Computed properties of LaYRh6Sn4 (P6/mmm)

LaYRh6Sn4 was built from LaYRu6Sn4 (P6/mmm; itself made from YRu3Si2 by substitution) by replacing Ru by Rh.

How was it computed?
We optimised the atoms and lattice with plane-wave PBE in GPAW, keeping the symmetry. For comparison we relaxed it with the machine-learned potential PET-OMat-S and BLYP (VASP).

Computing times, on virtual CPUs of a shared server
Method | k-points | One run
PBE (GPAW) | 6×6×4 | 2.6 min on 8 CPUs
BLYP (VASP) | 6×6×4 | not given
r2SCAN (VASP) | 6×6×4 | not given
PET-OMat-S | n/a | under 1 s on 1 CPU
One run is the wall time to compute the 12-atom cell from scratch, at fixed geometry with those k-points, plus any analysis of its bands, orbitals and charges, which differs between methods.

A machine-learned potential finds that this structure, once disturbed, distorts and gains at least 69 meV per atom. The density of states is a broadened average over interpolated bands, and can be 20% or more from the value at the Fermi level itself.

Where are the atoms?
Hexagonal, P6/mmm (No. 191), with a = 5.834 Å, c = 8.227 Å
Y 1a (0, 0, 0)
Rh 6i (0, 1/2, 0.249)
Sn 2c (1/3, 2/3, 0), 2d (1/3, 2/3, 1/2)
La 1b (0, 0, 1/2)

What does the calculation predict?
Property | PBE | PET-OMat-S | BLYP
Formation energy (eV/atom) | −0.620 | −0.605 | −0.534
Volume per atom (Å³) | 20.21 | 20.12 | 21.26
Bulk modulus (GPa) | n/a | 124 | n/a
Density of states within 0.4 eV of E_F (states/eV per atom) | 0.38 | n/a | 0.41

It has no band gap in PBE. With 8×8×5 k-points in place of 6×6×4, PBE gives a density of states within 0.4 eV of E_F of 0.45 states/eV per atom.

What is known of its stability?
At 0 K, PET-OMat-S finds it unstable, with imaginary vibration at the zone centre (down to 67i cm⁻¹).